Crystal record: CaZnSSe (R3m)

CaZnSSe was built from MgZnSSe (R3m; itself made from ZnS by substitution) by replacing Mg by Ca.

How was it computed?
VASP relaxed the cell in PBEsol, with PBE PAW potentials (S, Ca_sv, Zn, Se), a 450 eV cutoff, Gaussian smearing of 0.02 eV. That geometry also served for the hybrid HSE06@PBE (GPAW). A copy was also relaxed with the machine-learned potential PET-MAD-S 1.6.

Computing times, on virtual CPUs of a shared Intel Xeon server
Method | k-points | One run
PBEsol (VASP) | 9×9×9 | not given
r2SCAN (VASP) | 9×9×9 | not given
HSE06@PBE (GPAW) | 5×5×5 | 9.7 min on 2 CPUs
PET-MAD-S 1.6 | n/a | under 1 s on 1 CPU
One run is the wall time to compute the 4-atom cell from scratch, at fixed geometry with those k-points, plus any analysis of its bands, orbitals and charges, which differs between methods.

The formation energy's elemental references include the S8 molecule.

Where are the atoms?
data_CaZnSSe
_symmetry_space_group_name_H-M 'R3m'
_symmetry_Int_Tables_number 160
_cell_length_a 4.162
_cell_length_b 4.162
_cell_length_c 21
_cell_angle_alpha 90
_cell_angle_beta 90
_cell_angle_gamma 120
loop_
_atom_site_label
_atom_site_fract_x
_atom_site_fract_y
_atom_site_fract_z
Ca1 0 0 0.4979
S1 0 0 0.1142
Zn1 0 0 0.004
Se1 0 0 0.6339

Ca has 3 S at 2.63 and 1 Se at 2.86 Å; Zn has 1 S at 2.31 and 3 Se at 2.52 Å.

What does the calculation predict?
Property | Method and value
Band gap (eV) | PBEsol gives 1.56, HSE06@PBE gives 2.57
Formation energy (eV/atom) | PBEsol gives −1.210, PET-MAD-S 1.6 gives −1.447
Volume per atom (Å³) | PBEsol gives 26.25, PET-MAD-S 1.6 gives 26.86
Harmonic-mean electron mass (m_e) | PBEsol gives 0.153
Harmonic-mean hole mass (m_e) | PBEsol gives 0.51
Highest TO phonon at Γ (cm⁻¹) | PBEsol gives 303, PET-MAD-S 1.6 gives 301

In PBEsol the gap is indirect; the valence edge is mainly Se p; the conduction edge is mainly Zn s and Se s.

What is known of its stability?
At 0 K, PBEsol finds it unstable against strain, though local-orbital LDA in the program CP2K finds no imaginary vibration at the zone centre.